Mn4Ni4P7 (I4/mmm)

The starting structure is that of Co4Ti4Si7 (I4/mmm), with Co replaced by Ni, Si replaced by P, and Ti replaced by Mn.

VASP relaxed the atoms and the lattice in PBE, with PBE PAW potentials (P, Mn_pv, Ni_pv), a 520 eV cutoff, Gaussian smearing of 0.1 eV and 6×6×6 k-points along the computed cell's own vectors. The spins are collinear and spin–orbit coupling is left out, so no moment has an orbital part. An atom's moment is the part within a sphere round it, so the atoms' moments needn't add up to the cell's. In a test, such moments on V to Ni lay typically 0.2 to 0.4 μB from measured ordered moments. In a test, a search of spin orders like the one below ended with antiparallel spins for three in four known antiferromagnets, and with parallel ones for seven in eight ferromagnets.

Computing times, on virtual CPUs of a shared Intel Xeon server
Method | k-points | Work | Runs | Total CPU time
PBE (VASP) | 6×6×6 | 1 cell of 30 atoms, relaxed | 5 | 12 h
A total includes any relaxation, mostly from another method's geometry, and further runs for band edges, spin states, other properties or references, whose cells and meshes can differ.

A machine-learned potential finds that the relaxed structure, once disturbed, distorts and gains about 91 meV per atom or more. The PBE formation energy is against the pure elements, each relaxed by the same method, and has no fitted corrections. In a test on known compounds, such values lay typically 0.05 eV per atom from measured enthalpies, and over 0.18 in one case of ten. It doesn't show whether the crystal is stable against other compounds.

Net spin moment of the 30-atom cell: PBE gives 17.37 μB
Formation energy: PBE gives −0.219 eV/atom
Volume: PBE gives 12.17 Å³ per atom

In PBE the state given has parallel spins, and no gap or one of under 0.1 eV. Its spins started with sizes of 4 μB on Mn and 1.5 μB on Ni. The crystal was first relaxed from a start with parallel spins, and two other patterns of signs were then tried at that geometry. The first state is the one given. The nearest other had antiparallel spins that don't cancel, with a net moment of 12.79 μB for this cell, and lay 6 meV per atom of Mn above it. So small a difference leaves the true order open. The relaxation kept the symmetry of the atoms and their starting spins. Any distortions of under 0.02 Å were then averaged out.

The crystal is tetragonal (I4/mmm). Its 30-atom cell in fractional coordinates:
a, b, c = 4.899, 8.975, 8.975 Å; α, β, γ = 94.27°, 105.84°, 74.16°
P 0.6907 0 0.3815
P 0.3093 0 0.6185
P 0.6907 0.6185 0
P 0.3093 0.3815 0
P 0.736 0.264 0.736
P 0.264 0.736 0.264
P 0 0.264 0.264
P 0 0.736 0.736
P 0.0952 0.4048 0.5952
P 0.9048 0.5952 0.4048
P 0.5 0.4048 0.4048
P 0.5 0.5952 0.5952
P 0.2515 0 0
P 0.7485 0 0
Mn 0.8836 0 0.7672
Mn 0.1164 0 0.2328
Mn 0.8836 0.2328 0
Mn 0.1164 0.7672 0
Mn 0.3337 0.1663 0.8337
Mn 0.6663 0.8337 0.1663
Mn 0.5 0.1663 0.1663
Mn 0.5 0.8337 0.8337
Ni 0.1001 0.5 0.2002
Ni 0.3999 0.5 0.7998
Ni 0.1001 0.7998 0.5
Ni 0.3999 0.2002 0.5
Ni 0.6001 0.7998 0.5
Ni 0.8999 0.2002 0.5
Ni 0.6001 0.5 0.2002
Ni 0.8999 0.5 0.7998

Spin moments in μB, in the same order of atoms:
PBE: −0.02 −0.02 −0.02 −0.02 −0.04 −0.04 −0.04 −0.04 0.00 0.00 0.00 0.00 −0.12 −0.12 2.19 2.19 2.19 2.19 2.32 2.32 2.32 2.32 −0.02 −0.02 −0.02 −0.02 −0.02 −0.02 −0.02 −0.02